Relaxed structures: Co3BSn

In Co3BSn, a fraction x of the B atoms was replaced by C. Every composition used one cell of 15 atoms with 3 of these sites, and the atoms and the lattice relaxed.

Co9B2CSn3 (P-3m1), relaxed in PBEsol (VASP):
{"group": "P-3m1", "cell": {"a": 5.385, "c": 6.6}, "sites": [["B", "2d", "1/3", "2/3", 0.1694], ["C", "1b", 0, 0, 0.5], ["Co", "3e", 0, 0.5, 0], ["Co", "6i", 0.1639, 0.3277, 0.3377], ["Sn", "1a", 0, 0, 0], ["Sn", "2d", "1/3", "2/3", 0.6701]]}

Co3CSn (R-3m), spin-polarized, relaxed in r2SCAN (VASP):
{"group": "R-3m", "cell": {"a": 5.415, "c": 6.627}, "sites": [["C", "3b", 0, 0, 0.5], ["Co", "9e", 0, 0.5, 0], ["Sn", "3a", 0, 0, 0]]}

Co3CSn (started in R-3m), spin-polarized, relaxed in PBEsol (VASP):
{"group": "Pm-3m", "cell": {"a": 3.791}, "sites": [["C", "1b", 0.5, 0.5, 0.5], ["Co", "3c", 0, 0.5, 0.5], ["Sn", "1a", 0, 0, 0]]}
